Relaxed structures: InAl3As4

The amount of Ge in InAl3As4 was varied, by putting it in place of one As atom (site 1 of 5) in cells of 64, 32 and 16 atoms. In each cell the atoms and the lattice relaxed.

InAl3As4 (P-4m2), relaxed in r2SCAN:
{"group": "P-4m2", "cell": {"a": 4.087, "c": 23.158}, "sites": [["Al", "2g", 0, 0.5, 0.1989], ["Al", "2g", 0, 0.5, 0.4398], ["Al", "2g", 0, 0.5, 0.6806], ["As", "1b", 0.5, 0.5, 0], ["As", "1c", 0.5, 0.5, 0.5], ["As", "2e", 0, 0, 0.1397], ["As", "2e", 0, 0, 0.3796], ["As", "2f", 0.5, 0.5, 0.2592], ["In", "2g", 0, 0.5, 0.9305]]}

InAl3As4 (P-4m2), relaxed in PBEsol:
{"group": "P-4m2", "cell": {"a": 4.085, "c": 23.088}, "sites": [["Al", "2g", 0, 0.5, 0.1986], ["Al", "2g", 0, 0.5, 0.4398], ["Al", "2g", 0, 0.5, 0.6808], ["As", "1b", 0.5, 0.5, 0], ["As", "1c", 0.5, 0.5, 0.5], ["As", "2e", 0, 0, 0.1393], ["As", "2e", 0, 0, 0.3795], ["As", "2f", 0.5, 0.5, 0.259], ["In", "2g", 0, 0.5, 0.9307]]}

InAl3As4 (P-4m2), relaxed in r2SCAN+D3(BJ):
{"group": "P-4m2", "cell": {"a": 4.069, "c": 23.05}, "sites": [["Al", "2g", 0, 0.5, 0.199], ["Al", "2g", 0, 0.5, 0.4398], ["Al", "2g", 0, 0.5, 0.6805], ["As", "1b", 0.5, 0.5, 0], ["As", "1c", 0.5, 0.5, 0.5], ["As", "2e", 0, 0, 0.1398], ["As", "2e", 0, 0, 0.3797], ["As", "2f", 0.5, 0.5, 0.2593], ["In", "2g", 0, 0.5, 0.9305]]}

Ge substituting for As (site 1 of 5) in InAl3As4 (P-4m2), 3.12% Ge, spin-polarized, relaxed in r2SCAN:
{"group": "I-4m2", "cell": {"a": 8.152, "c": 46.592}, "sites": [["Al", "8i", 0, 0.2488, 0.3999], ["Al", "8i", 0, 0.2497, 0.7799], ["Al", "8i", 0, 0.2497, 0.1599], ["Al", "8i", 0, 0.2503, 0.2801], ["Al", "8i", 0, 0.2504, 0.6601], ["Al", "8i", 0, 0.2508, 0.9003], ["As", "2b", 0, 0, 0.5], ["As", "2c", 0, 0.5, 0.25], ["As", "2d", 0, 0.5, 0.75], ["As", "4e", 0, 0, 0.1297], ["As", "4e", 0, 0, 0.2501], ["As", "4e", 0, 0, 0.3697], ["As", "4f", 0, 0.5, 0.0003], ["As", "4f", 0, 0.5, 0.1299], ["As", "4f", 0, 0.5, 0.63], ["As", "16j", 0.2487, 0.2488, 0.5703], ["As", "16j", 0.2496, 0.2497, 0.19], ["Ge", "2a", 0, 0, 0], ["In", "8i", 0, 0.2457, 0.0355], ["In", "8i", 0, 0.2504, 0.5347]]}

Ge substituting for As (site 1 of 5) in InAl3As4 (P-4m2), 3.12% Ge, spin-polarized, relaxed in PBEsol:
{"group": "I-4m2", "cell": {"a": 8.146, "c": 46.467}, "sites": [["Al", "8i", 0, 0.2485, 0.4], ["Al", "8i", 0, 0.2496, 0.7799], ["Al", "8i", 0, 0.2496, 0.1597], ["Al", "8i", 0, 0.2504, 0.2801], ["Al", "8i", 0, 0.2506, 0.66], ["Al", "8i", 0, 0.2509, 0.9005], ["As", "2b", 0, 0, 0.5], ["As", "2c", 0, 0.5, 0.25], ["As", "2d", 0, 0.5, 0.75], ["As", "4e", 0, 0, 0.1295], ["As", "4e", 0, 0, 0.2502], ["As", "4e", 0, 0, 0.3697], ["As", "4f", 0, 0.5, 0.0003], ["As", "4f", 0, 0.5, 0.1297], ["As", "4f", 0, 0.5, 0.6298], ["As", "16j", 0.2485, 0.2487, 0.5701], ["As", "16j", 0.2495, 0.2496, 0.1899], ["Ge", "2a", 0, 0, 0], ["In", "8i", 0, 0.2457, 0.0354], ["In", "8i", 0, 0.2506, 0.5346]]}

Ge substituting for As (site 1 of 5) in InAl3As4 (P-4m2), 6.25% Ge, relaxed in r2SCAN:
{"group": "I-42m", "cell": {"a": 5.744, "c": 46.934}, "sites": [["Al", "8i", 0.2496, 0.2496, 0.8996], ["Al", "8i", 0.2499, 0.2499, 0.6603], ["Al", "8i", 0.2499, 0.2499, 0.7799], ["As", "2b", 0, 0, 0.5], ["As", "4e", 0, 0, 0.1304], ["As", "4e", 0, 0, 0.25], ["As", "4e", 0, 0, 0.3697], ["As", "8h", 0, 0.5, 0.0708], ["As", "8h", 0, 0.5, 0.1902], ["Ge", "2a", 0, 0, 0], ["In", "8i", 0.2461, 0.2461, 0.0356]]}

Ge substituting for As (site 1 of 5) in InAl3As4 (P-4m2), 6.25% Ge, relaxed in PBEsol:
{"group": "I-42m", "cell": {"a": 5.736, "c": 46.865}, "sites": [["Al", "8i", 0.2494, 0.2494, 0.8998], ["Al", "8i", 0.2498, 0.2498, 0.6602], ["Al", "8i", 0.2498, 0.2498, 0.7799], ["As", "2b", 0, 0, 0.5], ["As", "4e", 0, 0, 0.1303], ["As", "4e", 0, 0, 0.25], ["As", "4e", 0, 0, 0.3699], ["As", "8h", 0, 0.5, 0.0706], ["As", "8h", 0, 0.5, 0.1901], ["Ge", "2a", 0, 0, 0], ["In", "8i", 0.2463, 0.2463, 0.0355]]}

Ge substituting for As (site 1 of 5) in InAl3As4 (P-4m2), 12.5% Ge, relaxed in r2SCAN:
16
Lattice="0 -4.0562 0 4.0562 0 0 0 0 23.5392" pbc="T T T"
Ge 2.028 -2.028 0
In 0 -2.028 1.706
As 0 0 3.364
Al 2.028 0 4.742
As 2.028 -2.028 6.152
Al 0 -2.028 7.553
As 0 0 8.96
Al 2.028 0 10.364
As 2.028 -2.028 11.77
Al 0 -2.028 13.175
As 0 0 14.579
Al 2.028 0 15.986
As 2.028 -2.028 17.387
Al 0 -2.028 18.797
As 0 0 20.175
In 2.028 0 21.833

Ge substituting for As (site 1 of 5) in InAl3As4 (P-4m2), 12.5% Ge, relaxed in PBEsol:
16
Lattice="0 -4.0516 0 4.0516 0 0 0 0 23.4848" pbc="T T T"
Ge 2.026 -2.026 0
In 0 -2.026 1.695
As 0 0 3.343
Al 2.026 0 4.722
As 2.026 -2.026 6.13
Al 0 -2.026 7.529
As 0 0 8.935
Al 2.026 0 10.338
As 2.026 -2.026 11.742
Al 0 -2.026 13.147
As 0 0 14.55
Al 2.026 0 15.956
As 2.026 -2.026 17.355
Al 0 -2.026 18.763
As 0 0 20.142
In 2.026 0 21.79

Ge substituting for As (site 1 of 5) in InAl3As4 (P-4m2), 12.5% Ge, relaxed in r2SCAN+D3(BJ):
16
Lattice="0 -4.037 0 4.037 0 0 0 0 23.4368" pbc="T T T"
Ge 2.019 -2.019 0
In 0 -2.019 1.698
As 0 0 3.35
Al 2.019 0 4.723
As 2.019 -2.019 6.126
Al 0 -2.019 7.521
As 0 0 8.921
Al 2.019 0 10.319
As 2.019 -2.019 11.718
Al 0 -2.019 13.118
As 0 0 14.515
Al 2.019 0 15.916
As 2.019 -2.019 17.311
Al 0 -2.019 18.714
As 0 0 20.087
In 2.019 0 21.739
